Cs2PbTe3 (Cmcm)

Cs2PbTe3 was built from Cs2PbS3 (Cmcm; itself made from Cs2PbO3 by substitution) by replacing S by Te.

We optimised the atoms and lattice with plane-wave PBEsol in our DFT code, keeping the symmetry. We then ran r2SCAN (VASP) on the result.

Computing times, on virtual CPUs of a shared Intel Xeon (Granite Rapids) server
Method | k-points | One run
PBEsol (our DFT code) | 4×4×5 | 3.4 min on 1 CPU
r2SCAN (VASP) | 4×4×5 | not given
One run is the wall time to compute the 12-atom cell from scratch, at fixed geometry with those k-points, plus any analysis of its bands, orbitals and charges, which differs between methods.

The cell's proportions changed by 55% as it relaxed. The density of states is a broadened average over interpolated bands, and can be 20% or more from the value at the Fermi level itself.

The crystal is orthorhombic (Cmcm). Its primitive cell in extended XYZ format, in Å:
12
Lattice="8.3404 -5.3444 0 8.3404 5.3444 0 0 0 5.9818" pbc="T T T"
Te 8.34 -1.513 1.495
Te 8.34 1.513 4.486
Te 2.841 0 2.991
Te 13.839 0 0
Te 2.841 0 0
Te 13.839 0 2.991
Cs 6.02 -1.776 4.486
Cs 10.661 -1.776 4.486
Cs 10.661 1.776 1.495
Cs 6.02 1.776 1.495
Pb 8.34 -4.368 1.495
Pb 8.34 4.368 4.486

Method | Formation energy (eV/atom) | Volume per atom (Å³) | Density of states within 0.4 eV of E_F (states/eV per atom)
PBEsol | −0.656 | 44.44 | 0.30
r2SCAN | n/a | n/a | 0.22

It has no band gap in PBEsol, and the states at the Fermi level are mainly Te p. The machine-learned potential SevenNet-0 has no result, as it relaxes the parent to another structure.